Crystal record: NaLiVO2 (Cm)

The starting structure is that of Li2VO2 (P-3m1), with half of the Li replaced by Na in one ordered arrangement.

How was it computed?
We optimised the atoms and lattice with plane-wave PBE in VASP, keeping the symmetry. For comparison we relaxed it with the machine-learned potential MACE-MPA-0.

Computing times, on virtual CPUs of a shared server
Method | k-points | One run
PBE (VASP) | 11×6×4 | 2.8 min on 4 CPUs
MACE-MPA-0 | n/a | under 1 s on 1 CPU
One run is the wall time to compute the 10-atom cell from scratch, at fixed geometry with those k-points, plus any analysis of its bands, orbitals and charges, which differs between methods.

A machine-learned potential finds that this structure, once disturbed, distorts and gains at least 6 meV per atom. The relaxed crystal lies within 0.1 Å of the higher symmetry P3m1. In a test of crystals so near a higher symmetry, about one in twenty had stopped over 1 meV per atom short of its minimum. The density of states is a broadened average over interpolated bands, and can be 20% or more from the value at the Fermi level itself. Bulk NaLiVO2 was computed with one antiparallel order, which can lower its symmetry. At its relaxed geometry under PBE, the parallel order ends about 140 meV per magnetic atom higher, and no other order was tried.

What does the calculation predict?
Formation energy (eV/atom): PBE gives −1.711
Volume per atom (Å³): PBE gives 12.50, MACE-MPA-0 gives 13.78
Bulk modulus (GPa): MACE-MPA-0 gives 42
Density of states within 0.4 eV of E_F (states/eV per atom): PBE gives 0.45

It has no band gap in PBE, and the states at the Fermi level are mainly V d.

What is known of its stability?
At 0 K, MACE-MPA-0 finds no imaginary vibration in a supercell of 80 atoms.

Where are the atoms?
data_NaLiVO2
_symmetry_space_group_name_H-M 'Cm'
_symmetry_Int_Tables_number 8
_cell_length_a 5.174
_cell_length_b 2.957
_cell_length_c 8.173
_cell_angle_alpha 90
_cell_angle_beta 90.37
_cell_angle_gamma 90
loop_
_atom_site_label
_atom_site_fract_x
_atom_site_fract_y
_atom_site_fract_z
Li1 0.6671 0 0.2194
O1 0.3367 0 0.3409
O2 0.6628 0 0.6275
Na1 0.3333 0 0.8222
V1 0.0001 0 0.4899